Relaxed structures: Pb3HgSeTe3

In Pb3HgSeTe3, every Pb atom was replaced by Cd or Sn. Each began in the structure of Pb3HgSeTe3, and the atoms and the lattice relaxed within its symmetry.

Pb3HgSeTe3 (Amm2), relaxed in r2SCAN (VASP):
{"group": "Amm2", "cell": {"a": 4.573, "b": 12.252, "c": 9.634}, "sites": [["Hg", "2b", 0.5, 0, 0.8213], ["Pb", "2b", 0.5, 0, 0.2685], ["Pb", "4d", 0, 0.2366, 0.5], ["Se", "2a", 0, 0, 0.4571], ["Te", "2a", 0, 0, 0.0057], ["Te", "4e", 0.5, 0.2259, 0.7237]]}

Pb3HgSeTe3 (Amm2), relaxed in SCAN (VASP):
{"group": "Amm2", "cell": {"a": 4.528, "b": 12.149, "c": 9.715}, "sites": [["Hg", "2b", 0.5, 0, 0.8268], ["Pb", "2b", 0.5, 0, 0.2657], ["Pb", "4d", 0, 0.2364, 0.5047], ["Se", "2a", 0, 0, 0.4509], ["Te", "2a", 0, 0, 0.0031], ["Te", "4e", 0.5, 0.2234, 0.722]]}

Pb3HgSeTe3 (Amm2), relaxed in mBEEF (VASP):
{"group": "Amm2", "cell": {"a": 4.543, "b": 12.101, "c": 10.022}, "sites": [["Hg", "2b", 0.5, 0, 0.8312], ["Pb", "2b", 0.5, 0, 0.2572], ["Pb", "4d", 0, 0.233, 0.5132], ["Se", "2a", 0, 0, 0.4366], ["Te", "2a", 0, 0, 0.0027], ["Te", "4e", 0.5, 0.221, 0.723]]}

Pb3HgSeTe3 (Amm2), relaxed in LDA (SIESTA):
{"group": "Amm2", "cell": {"a": 4.504, "b": 12.144, "c": 9.042}, "sites": [["Hg", "2b", 0.5, 0, 0.8034], ["Pb", "2b", 0.5, 0, 0.2812], ["Pb", "4d", 0, 0.2414, 0.4835], ["Se", "2a", 0, 0, 0.4908], ["Te", "2a", 0, 0, 0.007], ["Te", "4e", 0.5, 0.2317, 0.7253]]}

Cd3HgSeTe3 (Amm2), unstable to distortion according to a learned potential, relaxed in PBEsol (VASP):
{"group": "Amm2", "cell": {"a": 4.192, "b": 11.715, "c": 8.601}, "sites": [["Cd", "2b", 0.5, 0, 0.2774], ["Cd", "4d", 0, 0.2424, 0.4857], ["Hg", "2b", 0.5, 0, 0.7647], ["Se", "2a", 0, 0, 0.4825], ["Te", "2a", 0, 0, 0.0336], ["Te", "4e", 0.5, 0.2338, 0.7352]]}

Cd3HgSeTe3 (Amm2), unstable to distortion according to a learned potential, relaxed in LDA (SIESTA):
{"group": "Amm2", "cell": {"a": 4.155, "b": 11.705, "c": 8.454}, "sites": [["Cd", "2b", 0.5, 0, 0.2756], ["Cd", "4d", 0, 0.2432, 0.4875], ["Hg", "2b", 0.5, 0, 0.7568], ["Se", "2a", 0, 0, 0.4903], ["Te", "2a", 0, 0, 0.0269], ["Te", "4e", 0.5, 0.238, 0.7377]]}

Sn3HgSeTe3 (Amm2), relaxed in r2SCAN (VASP):
{"group": "Amm2", "cell": {"a": 4.461, "b": 12.007, "c": 9.418}, "sites": [["Hg", "2b", 0.5, 0, 0.8158], ["Se", "2a", 0, 0, 0.4592], ["Sn", "2b", 0.5, 0, 0.2698], ["Sn", "4d", 0, 0.2385, 0.5008], ["Te", "2a", 0, 0, 0.0127], ["Te", "4e", 0.5, 0.2315, 0.7205]]}

Sn3HgSeTe3 (Amm2), relaxed in PBEsol (VASP):
{"group": "Amm2", "cell": {"a": 4.429, "b": 11.917, "c": 8.948}, "sites": [["Hg", "2b", 0.5, 0, 0.7974], ["Se", "2a", 0, 0, 0.478], ["Sn", "2b", 0.5, 0, 0.274], ["Sn", "4d", 0, 0.2412, 0.4903], ["Te", "2a", 0, 0, 0.013], ["Te", "4e", 0.5, 0.2377, 0.7285]]}

Sn3HgSeTe3 (Amm2), relaxed in SCAN (VASP):
{"group": "Amm2", "cell": {"a": 4.428, "b": 11.933, "c": 9.45}, "sites": [["Hg", "2b", 0.5, 0, 0.8199], ["Se", "2a", 0, 0, 0.4557], ["Sn", "2b", 0.5, 0, 0.2676], ["Sn", "4d", 0, 0.2391, 0.5032], ["Te", "2a", 0, 0, 0.0101], ["Te", "4e", 0.5, 0.229, 0.7202]]}

Sn3HgSeTe3 (Amm2), relaxed in mBEEF (VASP):
{"group": "Amm2", "cell": {"a": 4.44, "b": 11.916, "c": 9.439}, "sites": [["Hg", "2b", 0.5, 0, 0.8234], ["Se", "2a", 0, 0, 0.4521], ["Sn", "2b", 0.5, 0, 0.263], ["Sn", "4d", 0, 0.2378, 0.5008], ["Te", "2a", 0, 0, 0.014], ["Te", "4e", 0.5, 0.2297, 0.7229]]}

Sn3HgSeTe3 (Amm2), relaxed in LDA (SIESTA) (doubtful: it relaxed to a cell whose proportions differ from the given one's by over 8%):
{"group": "Amm2", "cell": {"a": 4.363, "b": 12.092, "c": 8.692}, "sites": [["Hg", "2b", 0.5, 0, 0.7388], ["Se", "2a", 0, 0, 0.5022], ["Sn", "2b", 0.5, 0, 0.2579], ["Sn", "4d", 0, 0.2436, 0.5011], ["Te", "2a", 0, 0, 0.9985], ["Te", "4e", 0.5, 0.2429, 0.7502]]}

Cd3HgSeTe3 (Amm2), held on the lattice of Pb3HgSeTe3, relaxed in r2SCAN (VASP):
{"group": "Amm2", "cell": {"a": 4.579, "b": 12.257, "c": 9.629}, "sites": [["Cd", "2b", 0.5, 0, 0.2185], ["Cd", "4d", 0, 0.1686, 0.5623], ["Hg", "2b", 0.5, 0, 0.8168], ["Se", "2a", 0, 0, 0.3941], ["Te", "2a", 0, 0, 0.0159], ["Te", "4e", 0.5, 0.2177, 0.7151]]}

Cd3HgSeTe3 (Amm2), held on the lattice of Pb3HgSeTe3, relaxed in PBEsol (VASP):
{"group": "Amm2", "cell": {"a": 4.534, "b": 12.139, "c": 9.238}, "sites": [["Cd", "2b", 0.5, 0, 0.2222], ["Cd", "4d", 0, 0.1794, 0.558], ["Hg", "2b", 0.5, 0, 0.81], ["Se", "2a", 0, 0, 0.3983], ["Te", "2a", 0, 0, 0.0118], ["Te", "4e", 0.5, 0.2235, 0.7209]]}

Cd3HgSeTe3 (Amm2), held on the lattice of Pb3HgSeTe3, relaxed in mBEEF (VASP):
{"group": "Amm2", "cell": {"a": 4.551, "b": 12.096, "c": 10.019}, "sites": [["Cd", "2b", 0.5, 0, 0.2187], ["Cd", "4d", 0, 0.162, 0.5625], ["Hg", "2b", 0.5, 0, 0.8312], ["Se", "2a", 0, 0, 0.388], ["Te", "2a", 0, 0, 0.0191], ["Te", "4e", 0.5, 0.2099, 0.709]]}
